Computed properties of Ag4GeSiSb4 (Amm2)

Ag4GeSiSb4 was modelled from Au4PbSiSb4 (Amm2; itself made from Au2PbP2 by substitution) by replacing Pb by Ge, then replacing Au by Ag.

We optimised the atoms and lattice with plane-wave PBEsol in GPAW, keeping the symmetry. For comparison we relaxed it with the machine-learned potential PET-OMAD-S.

Computing times, on virtual CPUs of a shared server
Method | k-points | One run
PBEsol (GPAW) | 3×11×11 | 5.9 min on 8 CPUs
r2SCAN (VASP) | 3×11×11 | not given
PET-OMAD-S | n/a | under 1 s on 1 CPU
One run is the wall time to compute the 10-atom cell from scratch, at fixed geometry with those k-points, plus any analysis of its bands, orbitals and charges, which differs between methods.

A machine-learned potential finds that this structure, once disturbed, distorts and gains at least 89 meV per atom. The density of states is a broadened average over interpolated bands, and can be 20% or more from the value at the Fermi level itself.

data_Ag4GeSiSb4
_symmetry_space_group_name_H-M 'Amm2'
_symmetry_Int_Tables_number 38
_cell_length_a 12.748
_cell_length_b 3.098
_cell_length_c 11.685
_cell_angle_alpha 90
_cell_angle_beta 90
_cell_angle_gamma 90
loop_
_atom_site_label
_atom_site_fract_x
_atom_site_fract_y
_atom_site_fract_z
Si1 0 0 0.5958
Sb1 0.2977 0 0.1877
Sb2 0.14 0 0.9754
Ag1 0.3524 0 0.9254
Ag2 0.5 0 0.1009
Ag3 0 0 0.798
Ge1 0.5 0 0.3285

At 0 K, PET-OMAD-S finds it unstable, with imaginary vibration at the zone centre (down to 42i cm⁻¹). In PBEsol it is unstable against its elements.

Method | Formation energy (eV/atom) | Volume per atom (Å³) | Density of states at E_F (states/eV per atom)
PBEsol | 0.257 | 23.08 | 0.34
PET-OMAD-S | 0.267 | 23.12 | n/a

It has no band gap in PBEsol. Local-orbital PBE in the program CP2K disagrees on the volume per atom, giving 24.95 Å³.